La3Co4Si4 (Immm)

The starting structure is that of La3Pd4Si4 (Immm), with Pd replaced by Co.

Method
VASP relaxed the atoms and the lattice in PBE, with PBE PAW potentials (Si, Co, La), a 520 eV cutoff, Gaussian smearing of 0.1 eV and 7×7×7 k-points along the computed cell's own vectors. The spins are collinear and spin–orbit coupling is left out, so no moment has an orbital part. An atom's moment is the part within a sphere round it, so the atoms' moments needn't add up to the cell's. In a test, a search of spin orders like the one below ended with antiparallel spins for three in four known antiferromagnets, and with parallel ones for seven in eight ferromagnets.

Computing times, on virtual CPUs of a shared Intel Xeon server
Method | k-points | Work | Runs | Total CPU time
PBE (VASP) | 7×7×7 | 1 cell of 11 atoms, relaxed | 6 | 7.5 h
A total includes any relaxation, mostly from another method's geometry, and further runs for band edges, spin states, other properties or references, whose cells and meshes can differ.

The PBE formation energy is against the pure elements, each relaxed by the same method, and has no fitted corrections. In a test on known compounds, such values lay typically 0.05 eV per atom from measured enthalpies, and over 0.18 in one case of ten. It doesn't show whether the crystal is stable against other compounds.

Results
Property | Method and value
Net spin moment of the 11-atom cell | PBE gives 0.49 μB
Formation energy | PBE gives −0.631 eV/atom
Volume | PBE gives 18.16 Å³ per atom

In PBE the state given has parallel spins, and no gap or one of under 0.1 eV. Its spins started with sizes of 2.5 μB on Co. The crystal was first relaxed from a start with parallel spins, and two other patterns of signs were then tried at that geometry. The first state is the one given. The nearest other had antiparallel spins that cancel, and lay within 1 meV per atom of Co of it, above or below. So small a difference leaves the true order open. The relaxation kept the symmetry of the atoms and their starting spins. Any distortions of under 0.02 Å were then averaged out.

Structure
The crystal is orthorhombic (Immm). Its 11-atom cell in POSCAR format:
La3Co4Si4
1.0
-4.1469 0 0
0 4.0541 0
2.0735 -2.0271 -11.8833
Si Co La
4 4 3
Direct
0.7975 0.7975 0.5949
0.9488 0.4488 0.8975
0.0512 0.5512 0.1025
0.2025 0.2025 0.4051
0.749 0.249 0.498
0.1014 0.1014 0.2028
0.8986 0.8986 0.7972
0.251 0.751 0.502
0.3517 0.3517 0.7035
0.6483 0.6483 0.2965
0.5 0 0

Spin moments in μB, in the same order of atoms:
PBE: −0.01 0.00 0.00 −0.01 0.31 −0.05 −0.05 0.31 0.00 0.00 0.00